Relaxed structures: Na2LiRhH6

Films of Na2LiRhH6 with (110) faces were cut to different thicknesses. Each has the bulk's composition, and bare surfaces. The in-plane lattice was held at the bulk's, and all atoms relaxed.

Na2LiRhH6 (Fm-3m), relaxed in HSE06 (VASP):
{"group": "Fm-3m", "cell": {"a": 7.207}, "sites": [["H", "24e", 0, 0, 0.2706], ["Li", "4a", 0, 0, 0], ["Na", "8c", 0.25, 0.25, 0.25], ["Rh", "4b", 0, 0, 0.5]]}

The (110) surface of Na2LiRhH6 (Fm-3m), 5.1 Å film, relaxed in HSE06 (VASP):
20
Lattice="5.0942 0 0 0 7.2043 0 0 0 17.8806" pbc="T T F"
H 1.479 0 6.611
H 3.616 0 6.611
Na 0 1.577 7.745
H 2.547 1.66 7.663
H 2.547 5.544 7.663
Na 0 5.627 7.745
Rh 2.547 0 7.81
Li 2.547 3.602 7.767
H 1.162 3.602 8.834
H 3.932 3.602 8.834
H 1.385 0 9.047
H 3.709 0 9.047
Li 0 0 10.114
Na 2.547 2.025 10.136
Rh 0 3.602 10.07
Na 2.547 5.18 10.136
H 0 1.942 10.217
H 0 5.263 10.217
H 1.069 3.602 11.27
H 4.026 3.602 11.27

The (110) surface of Na2LiRhH6 (Fm-3m), 5.1 Å film, relaxed in PBEsol (VASP):
20
Lattice="5.0809 0 0 0 7.1855 0 0 0 17.8806" pbc="T T F"
H 1.48 0 6.597
H 3.601 0 6.597
H 2.54 1.658 7.652
H 2.54 5.528 7.652
Rh 2.54 0 7.814
Na 0 1.577 7.75
Li 2.54 3.593 7.753
Na 0 5.609 7.75
H 1.161 3.593 8.838
H 3.919 3.593 8.838
H 1.379 0 9.043
H 3.702 0 9.043
Li 0 0 10.128
Na 2.54 2.016 10.13
Rh 0 3.593 10.067
Na 2.54 5.169 10.13
H 0 1.935 10.228
H 0 5.25 10.228
H 1.061 3.593 11.284
H 4.02 3.593 11.284

The (110) surface of Na2LiRhH6 (Fm-3m), 5.1 Å film, relaxed in r2SCAN (VASP):
20
Lattice="5.0823 0 0 0 7.1875 0 0 0 17.8806" pbc="T T F"
H 1.464 0 6.615
H 3.619 0 6.615
H 2.541 1.661 7.674
H 2.541 5.526 7.674
Rh 2.541 0 7.815
Na 0 1.581 7.762
Li 2.541 3.594 7.753
Na 0 5.607 7.762
H 1.164 3.594 8.834
H 3.918 3.594 8.834
H 1.377 0 9.047
H 3.705 0 9.047
Li 0 0 10.127
Na 2.541 2.013 10.118
Rh 0 3.594 10.066
Na 2.541 5.175 10.118
H 0 1.932 10.207
H 0 5.255 10.207
H 1.078 3.594 11.265
H 4.005 3.594 11.265

The (110) surface of Na2LiRhH6 (Fm-3m), 7.6 Å film, relaxed in HSE06 (VASP):
30
Lattice="5.0942 0 0 0 7.2043 0 0 0 20.421" pbc="T T F"
H 1.472 0 6.463
H 3.622 0 6.463
Na 0 1.52 7.641
H 2.547 1.678 7.56
H 2.547 5.527 7.56
Na 0 5.685 7.641
Rh 2.547 0 7.664
Li 2.547 3.602 7.937
H 1.341 0 8.861
H 3.753 0 8.861
H 1.119 3.602 9.003
H 3.976 3.602 9.003
Li 0 0 10.211
Na 2.547 1.668 10.211
H 0 1.956 10.211
Rh 0 3.602 10.211
H 0 5.249 10.211
Na 2.547 5.537 10.211
H 1.119 3.602 11.418
H 3.976 3.602 11.418
H 1.341 0 11.56
H 3.753 0 11.56
Li 2.547 3.602 12.484
Rh 2.547 0 12.757
Na 0 1.52 12.78
Na 0 5.685 12.78
H 2.547 1.678 12.861
H 2.547 5.527 12.861
H 1.472 0 13.958
H 3.622 0 13.958

The (110) surface of Na2LiRhH6 (Fm-3m), 7.6 Å film, relaxed in PBEsol (VASP):
30
Lattice="5.0809 0 0 0 7.1855 0 0 0 20.421" pbc="T T F"
H 1.472 0 6.462
H 3.609 0 6.462
H 2.54 1.672 7.549
H 2.54 5.514 7.549
Rh 2.54 0 7.678
Na 0 1.524 7.662
Na 0 5.662 7.662
Li 2.54 3.593 7.926
H 1.338 0 8.872
H 3.742 0 8.872
H 1.118 3.593 9.004
H 3.963 3.593 9.004
Li 0 0 10.211
Na 2.54 1.671 10.211
H 0 1.943 10.211
Rh 0 3.593 10.211
H 0 5.242 10.211
Na 2.54 5.514 10.211
H 1.118 3.593 11.417
H 3.963 3.593 11.417
H 1.338 0 11.549
H 3.742 0 11.549
Li 2.54 3.593 12.495
Rh 2.54 0 12.743
Na 0 1.524 12.759
Na 0 5.662 12.759
H 2.54 1.672 12.872
H 2.54 5.514 12.872
H 1.472 0 13.959
H 3.609 0 13.959

The (110) surface of Na2LiRhH6 (Fm-3m), 7.6 Å film, relaxed in r2SCAN (VASP):
30
Lattice="5.0823 0 0 0 7.1875 0 0 0 20.421" pbc="T T F"
H 1.456 0 6.474
H 3.626 0 6.474
Na 0 1.518 7.648
H 2.541 1.677 7.571
H 2.541 5.51 7.571
Na 0 5.669 7.648
Rh 2.541 0 7.674
Li 2.541 3.594 7.929
H 1.337 0 8.868
H 3.745 0 8.868
H 1.123 3.594 9.007
H 3.959 3.594 9.007
Li 0 0 10.211
Na 2.541 1.673 10.211
H 0 1.945 10.211
Rh 0 3.594 10.211
H 0 5.242 10.211
Na 2.541 5.515 10.211
H 1.123 3.594 11.414
H 3.959 3.594 11.414
H 1.337 0 11.553
H 3.745 0 11.553
Li 2.541 3.594 12.492
Rh 2.541 0 12.747
Na 0 1.518 12.773
Na 0 5.669 12.773
H 2.541 1.677 12.85
H 2.541 5.51 12.85
H 1.456 0 13.947
H 3.626 0 13.947

The (110) surface of Na2LiRhH6 (Fm-3m), 10.2 Å film, relaxed in HSE06 (VASP):
40
Lattice="5.0942 0 0 0 7.2043 0 0 0 22.9614" pbc="T T F"
H 1.475 0 6.52
H 3.62 0 6.52
H 2.547 1.672 7.606
H 2.547 5.533 7.606
Rh 2.547 0 7.721
Na 0 1.53 7.678
Na 0 5.674 7.678
Li 2.547 3.602 7.897
H 1.345 0 8.925
H 3.749 0 8.925
H 1.12 3.602 8.918
H 3.974 3.602 8.918
Rh 0 3.602 10.126
Li 0 0 10.22
Na 2.547 1.738 10.213
H 0 1.953 10.166
H 0 5.252 10.166
Na 2.547 5.466 10.213
H 1.167 3.602 11.288
H 3.928 3.602 11.288
H 1.38 0 11.673
H 3.714 0 11.673
Na 0 1.864 12.749
Li 2.547 3.602 12.741
Na 0 5.34 12.749
Rh 2.547 0 12.835
H 2.547 1.65 12.796
H 2.547 5.555 12.796
H 1.427 0 14.044
H 3.667 0 14.044
H 1.202 3.602 14.037
H 3.892 3.602 14.037
Li 0 0 15.065
Rh 0 3.602 15.241
Na 2.547 2.072 15.283
Na 2.547 5.133 15.283
H 0 1.93 15.355
H 0 5.274 15.355
H 1.073 3.602 16.441
H 4.022 3.602 16.441

The (110) surface of Na2LiRhH6 (Fm-3m), 10.2 Å film, relaxed in PBEsol (VASP):
40
Lattice="5.0809 0 0 0 7.1855 0 0 0 22.9614" pbc="T T F"
H 1.475 0 6.511
H 3.606 0 6.511
H 2.54 1.667 7.591
H 2.54 5.518 7.591
Rh 2.54 0 7.727
Na 0 1.532 7.694
Na 0 5.653 7.694
Li 2.54 3.593 7.877
H 1.343 0 8.93
H 3.738 0 8.93
H 1.122 3.593 8.925
H 3.959 3.593 8.925
Rh 0 3.593 10.132
Li 0 0 10.235
Na 2.54 1.74 10.212
H 0 1.94 10.172
H 0 5.245 10.172
Na 2.54 5.446 10.212
H 1.165 3.593 11.3
H 3.916 3.593 11.3
H 1.376 0 11.661
H 3.705 0 11.661
Na 0 1.853 12.749
Li 2.54 3.593 12.726
Na 0 5.332 12.749
Rh 2.54 0 12.829
H 2.54 1.652 12.79
H 2.54 5.533 12.79
H 1.418 0 14.037
H 3.663 0 14.037
H 1.198 3.593 14.032
H 3.883 3.593 14.032
Li 0 0 15.084
Rh 0 3.593 15.234
Na 2.54 2.061 15.268
Na 2.54 5.125 15.268
H 0 1.926 15.37
H 0 5.26 15.37
H 1.065 3.593 16.451
H 4.016 3.593 16.451

The (110) surface of Na2LiRhH6 (Fm-3m), 10.2 Å film, relaxed in r2SCAN (VASP):
40
Lattice="5.0823 0 0 0 7.1875 0 0 0 22.9614" pbc="T T F"
H 1.458 0 6.53
H 3.624 0 6.53
H 2.541 1.672 7.618
H 2.541 5.516 7.618
Rh 2.541 0 7.73
Na 0 1.525 7.691
Na 0 5.662 7.691
Li 2.541 3.594 7.877
H 1.342 0 8.933
H 3.74 0 8.933
H 1.126 3.594 8.927
H 3.956 3.594 8.927
Rh 0 3.594 10.131
Li 0 0 10.237
Na 2.541 1.741 10.22
H 0 1.942 10.168
H 0 5.245 10.168
Na 2.541 5.447 10.22
H 1.166 3.594 11.298
H 3.916 3.594 11.298
H 1.375 0 11.664
H 3.708 0 11.664
Na 0 1.853 12.741
Li 2.541 3.594 12.724
Na 0 5.335 12.741
Rh 2.541 0 12.83
H 2.541 1.652 12.794
H 2.541 5.536 12.794
H 1.415 0 14.034
H 3.667 0 14.034
H 1.199 3.594 14.028
H 3.883 3.594 14.028
Li 0 0 15.084
Rh 0 3.594 15.231
H 0 1.922 15.343
Na 2.541 2.068 15.271
Na 2.541 5.119 15.271
H 0 5.266 15.343
H 1.083 3.594 16.432
H 4 3.594 16.432
